Crystal record: CoRuCu4 (R-3m)

This crystal was modelled from CoNiCu4 (R-3m; itself made from NiSi2 by substitution) by replacing Ni by Ru.

The geometry is from PBEsol (VASP, 500 eV cutoff) under symmetry constraints. Values from the machine-learned potential MACE-MPA-0 follow a separate relaxation.

Computing times, on virtual CPUs of a shared server
Method | k-points | One run
PBEsol (VASP) | 10×10×10 | 97 s on 8 CPUs
MACE-MPA-0 | n/a | under 1 s on 1 CPU
One run is the wall time to compute the 6-atom cell from scratch, at fixed geometry with those k-points, plus any analysis of its bands, orbitals and charges, which differs between methods.

A machine-learned potential finds that this structure, once disturbed, distorts and gains at least 572 meV per atom. The density of states is a broadened average over interpolated bands, and can be 20% or more from the value at the Fermi level itself. The spins were started parallel, and another order may lie lower.

The crystal is trigonal (R-3m). Its primitive cell in extended XYZ format, in Å:
6
Lattice="1.8677 3.235 0 -1.8677 3.235 0 0 -2.1567 6.9425" pbc="T T T"
Co 0 0 0
Ru 0 2.157 3.471
Cu 0 2.157 0.944
Cu 0 0 2.33
Cu 0 4.313 4.613
Cu 0 2.157 5.998

Method | Formation energy (eV/atom) | Spin moment per atom (μB) | Volume per atom (Å³) | Density of states at E_F (states/eV per atom)
PBEsol | 0.862 | 0.49 | 13.98 | 1.30
MACE-MPA-0 | 0.798 | n/a | 15.05 | n/a

It has no band gap in PBEsol, and the states at the Fermi level are mainly Co d, Ru d and Cu d.

At 0 K, MACE-MPA-0 finds it unstable against strain. In PBEsol it is unstable against its elements.